Crystal record: ZnNiP (I4/mmm)

ZnNiP was modelled from MgNiP (I4/mmm) by replacing Mg by Zn.

Method
We optimised the atoms and lattice with plane-wave r2SCAN in our DFT code, keeping the symmetry. For comparison we relaxed it with PBEsol (our DFT code).

Computing times, on virtual CPUs of a shared AMD EPYC server
Method | k-points | One run
r2SCAN (our DFT code) | 9×9×9 | 34 s on 1 CPU
PBEsol (our DFT code) | 9×9×9 | 26 s on 1 CPU
MVS (VASP) | 9×9×9 | not given
r2SCAN+rVV10 (our DFT code) | 9×9×9 | 21 s on 1 CPU
HSE06 (our DFT code) | 7×7×7 | 51 s on 2 CPUs
PBEsol+DMFT (w2dynamics) | 12×12×12 | not given
One run is the wall time to compute the 6-atom cell from scratch, at fixed geometry with those k-points, plus any analysis of its bands, orbitals and charges, which differs between methods. DMFT's k-points and times are for primitive cells, which can have fewer atoms, and one run covers its bands and all the iterations of its loop.

The properties listed below are for a state with no moment on Ni. The formation energy's elemental references include orthorhombic P. The plasma energy is the unscreened one, from the bands' slopes on the Fermi surface, which was sampled on a fine grid of its own, and not on the k-mesh. It is not the plasmon's energy, which is shifted by transitions between bands. Among metals that have been measured, Drude fits to optical data mostly come within 10% of such values for simple and noble metals. They are up to about 40% lower for transition metals and their compounds, and lower still for strongly correlated ones. The mean over directions is a root mean square, and can be far from the value in any one direction: here the values in the basal plane and along c differ by a factor of up to 2.0. The resistivity is only the part that phonons cause in a perfect, ordered crystal, by the Boltzmann equation with harmonic phonons and no thermal expansion. In tests, half of 74 compounds measured 1.1 to 2 times r2SCAN's value, or 1.2 to 2.1 times PBEsol's, in part from their defects. A quarter measured more, carbides often several times as much, and a few about a third less than was computed. The mean over directions is the inverse of the mean conductivity, and is near a polycrystal's value.

Structure
The crystal is tetragonal (I4/mmm). Its primitive cell in POSCAR format:
ZnNiP
1.0
0 -3.813 0
-3.813 0 0
1.9065 -1.9065 -5.367
Zn P Ni
2 2 2
Direct
0.1529 0.8471 0.6941
0.8471 0.1529 0.3059
0.373 0.627 0.254
0.627 0.373 0.746
0.5 0 0
0 0.5 0

Properties
Method | Formation energy (eV/atom) | Volume per atom (Å³) | Resistivity from phonons at 300 K (mean over directions), in μΩ cm | Drude plasma energy (mean over directions), in eV
r2SCAN | −0.348 | 13.01 | 11.9 | 4.38
PBEsol | −0.369 | 12.82 | 12.4 | 4.38

It has no band gap in r2SCAN. It has none in HSE06 either. Dynamical mean-field theory (PBEsol+DMFT in w2dynamics; U = 8.5 eV and J = 0.93 eV on Ni d; a static U of 2 eV on P p) describes the paramagnet at 600 K. Such results depend on U and J, and some true Mott insulators stay metals. The paramagnet is a Fermi liquid. It has a mass enhancement of 1.1 and no large unscreened d moment.

Stability
At 0 K, r2SCAN finds no imaginary vibration in a supercell of 384 atoms.